Relaxed structures: W2Co3Pt4

Films of W2Co3Pt4 were cut with (100) or (110) faces. Each has the bulk's composition, and bare surfaces. Indices refer to the conventional cell of the ordered crystal (C2/m). The in-plane lattice was held at the bulk's, and all atoms relaxed.

The (100) surface of W2Co3Pt4 (C2/m), 12.1 Å film, spin-polarized, relaxed in PBEsol:
27
Lattice="7.9627 0 0 0 3.7699 0 0 0 23.9239" pbc="T T F"
Pt 0.175 0 6.644
W 2.687 0 6.773
Co 5.337 0 6.75
Co 1.48 1.885 7.692
Pt 4.095 1.885 7.8
Pt 6.748 1.885 7.896
W 0.008 0 9.321
Pt 2.803 0 9.295
Co 5.511 0 9.284
Co 6.763 1.885 10.476
Pt 1.489 1.885 10.634
W 4.242 1.885 10.608
Pt 5.541 0 11.886
Pt 0.227 0 12.038
Co 2.884 0 11.962
W 1.526 1.885 13.316
Pt 4.279 1.885 13.29
Co 6.968 1.885 13.448
Co 0.257 0 14.64
Pt 2.966 0 14.629
W 5.76 0 14.603
Pt 6.983 1.885 16.028
Pt 1.674 1.885 16.124
Co 4.288 1.885 16.232
Co 0.432 0 17.174
W 3.081 0 17.151
Pt 5.593 0 17.28

The (110) surface of W2Co3Pt4 (C2/m), 10.3 Å film, spin-polarized, relaxed in PBEsol:
27
Lattice="4.694 0.0005 0 -2.2465 7.5767 0 0 0 22.1286" pbc="T T F"
Pt 0.859 1.176 6.598
Co 1.566 3.698 6.713
W 2.409 6.19 6.796
Pt -0.818 3.032 7.532
Pt 0.095 5.538 7.547
Co 3.247 0.427 7.571
W 1.615 2.442 8.774
Co 2.388 4.864 8.79
Pt -1.333 7.39 8.849
Pt 3.984 1.661 9.925
Co 0.163 4.197 9.929
W 0.976 6.596 9.927
Pt 2.401 3.521 11.018
Co 1.664 0.978 11.064
Pt -1.32 6.012 11.111
Pt 4.039 0.296 12.204
W 0.106 2.938 12.201
Co 0.919 5.337 12.2
Pt 2.415 2.143 13.28
Co -1.306 4.669 13.339
W -0.533 7.091 13.354
Co 0.082 1.529 14.558
Pt 0.987 3.995 14.582
Pt 1.9 6.501 14.596
W 3.367 3.344 15.333
Co -0.485 5.836 15.416
Pt 2.469 0.78 15.531
